Relaxed structures: Ga2NP

In Ga2NP, one P atom in 9 was replaced by C, S or Ge. All runs used one cell of 36 atoms, in which the atoms and the lattice relaxed.

Ga2NP (P3m1), relaxed in revTPSS (VASP):
{"group": "P3m1", "cell": {"a": 3.512, "c": 5.851}, "sites": [["Ga", "1a", 0, 0, 0.4662], ["Ga", "1c", "2/3", "1/3", 0.0392], ["N", "1c", "2/3", "1/3", 0.3751], ["P", "1a", 0, 0, 0.8696]]}

C substituting for P in Ga2NP (P3m1), 1 in 9, relaxed in PBEsol (VASP):
{"group": "R3m", "cell": {"a": 10.37, "c": 17.384}, "sites": [["C", "3a", 0, 0, 0.7074], ["Ga", "3a", 0, 0, 0.1782], ["Ga", "3a", 0, 0, 0.513], ["Ga", "3a", 0, 0, 0.8241], ["Ga", "9b", 0.1975, 0.0987, 0.6611], ["Ga", "9b", 0.22, 0.11, 0.9828], ["Ga", "9b", 0.2222, 0.1111, 0.32], ["Ga", "18c", 0.0035, 0.3349, 0.1786], ["N", "9b", 0.2191, 0.1096, 0.5463], ["N", "9b", 0.221, 0.1105, 0.2087], ["N", "9b", 0.2219, 0.1109, 0.8713], ["P", "3a", 0, 0, 0.0437], ["P", "3a", 0, 0, 0.3789], ["P", "18c", 0.0007, 0.3319, 0.7104]]}

C substituting for P in Ga2NP (P3m1), 1 in 9, relaxed in revTPSS (VASP):
{"group": "R3m", "cell": {"a": 10.396, "c": 17.429}, "sites": [["C", "3a", 0, 0, 0.7075], ["Ga", "3a", 0, 0, 0.1787], ["Ga", "3a", 0, 0, 0.5133], ["Ga", "3a", 0, 0, 0.8237], ["Ga", "9b", 0.1978, 0.0989, 0.661], ["Ga", "9b", 0.2196, 0.1098, 0.9827], ["Ga", "9b", 0.2221, 0.111, 0.3202], ["Ga", "18c", 0.0033, 0.3348, 0.1787], ["N", "9b", 0.2194, 0.1097, 0.5461], ["N", "9b", 0.2211, 0.1106, 0.2085], ["N", "9b", 0.2215, 0.1107, 0.8708], ["P", "3a", 0, 0, 0.0441], ["P", "3a", 0, 0, 0.3793], ["P", "18c", 0.0009, 0.332, 0.7105]]}

S substituting for P in Ga2NP (P3m1), 1 in 9, relaxed in PBEsol (VASP):
{"group": "R3m", "cell": {"a": 10.538, "c": 17.514}, "sites": [["Ga", "3a", 0, 0, 0.1783], ["Ga", "3a", 0, 0, 0.5107], ["Ga", "3a", 0, 0, 0.8499], ["Ga", "9b", 0.2192, 0.4384, 0.3194], ["Ga", "9b", 0.221, 0.1105, 0.9862], ["Ga", "9b", 0.222, 0.111, 0.3204], ["Ga", "18c", 0.0011, 0.3334, 0.8449], ["N", "9b", 0.2205, 0.1102, 0.8741], ["N", "9b", 0.2211, 0.1106, 0.5422], ["N", "9b", 0.2221, 0.1111, 0.2087], ["P", "3a", 0, 0, 0.0432], ["P", "3a", 0, 0, 0.3765], ["P", "18c", 0.0017, 0.3338, 0.7099], ["S", "3a", 0, 0, 0.7094]]}

S substituting for P in Ga2NP (P3m1), 1 in 9, relaxed in revTPSS (VASP):
{"group": "R3m", "cell": {"a": 10.568, "c": 17.552}, "sites": [["Ga", "3a", 0, 0, 0.1787], ["Ga", "3a", 0, 0, 0.5107], ["Ga", "3a", 0, 0, 0.8506], ["Ga", "9b", 0.219, 0.438, 0.3193], ["Ga", "9b", 0.221, 0.1105, 0.9863], ["Ga", "9b", 0.222, 0.111, 0.3204], ["Ga", "18c", 0.0011, 0.3334, 0.8451], ["N", "9b", 0.2205, 0.1102, 0.8738], ["N", "9b", 0.2211, 0.1105, 0.5418], ["N", "9b", 0.2222, 0.1111, 0.2084], ["P", "3a", 0, 0, 0.0434], ["P", "3a", 0, 0, 0.3764], ["P", "18c", 0.0017, 0.3338, 0.71], ["S", "3a", 0, 0, 0.7095]]}

Ge substituting for P in Ga2NP (P3m1), 1 in 9, relaxed in PBEsol (VASP):
{"group": "R3m", "cell": {"a": 10.469, "c": 17.721}, "sites": [["Ga", "3a", 0, 0, 0.1778], ["Ga", "3a", 0, 0, 0.5097], ["Ga", "3a", 0, 0, 0.8492], ["Ga", "9b", 0.2214, 0.4428, 0.6551], ["Ga", "9b", 0.222, 0.4439, 0.9858], ["Ga", "9b", 0.222, 0.444, 0.3155], ["Ga", "18c", 0.0018, 0.3345, 0.5111], ["Ge", "3a", 0, 0, 0.7154], ["N", "9b", 0.221, 0.4419, 0.545], ["N", "9b", 0.2214, 0.4428, 0.206], ["N", "9b", 0.2217, 0.4434, 0.8754], ["P", "3a", 0, 0, 0.0442], ["P", "3a", 0, 0, 0.3758], ["P", "18c", 0.0028, 0.3343, 0.3772]]}

Ge substituting for P in Ga2NP (P3m1), 1 in 9, relaxed in revTPSS (VASP):
{"group": "R3m", "cell": {"a": 10.495, "c": 17.764}, "sites": [["Ga", "3a", 0, 0, 0.1782], ["Ga", "3a", 0, 0, 0.5099], ["Ga", "3a", 0, 0, 0.8499], ["Ga", "9b", 0.2214, 0.4429, 0.6553], ["Ga", "9b", 0.222, 0.111, 0.6486], ["Ga", "9b", 0.222, 0.444, 0.9859], ["Ga", "18c", 0.002, 0.3347, 0.5112], ["Ge", "3a", 0, 0, 0.7159], ["N", "9b", 0.221, 0.4419, 0.5448], ["N", "9b", 0.2214, 0.4428, 0.2054], ["N", "9b", 0.2217, 0.4433, 0.8751], ["P", "3a", 0, 0, 0.0445], ["P", "3a", 0, 0, 0.3759], ["P", "18c", 0.0032, 0.3344, 0.3773]]}
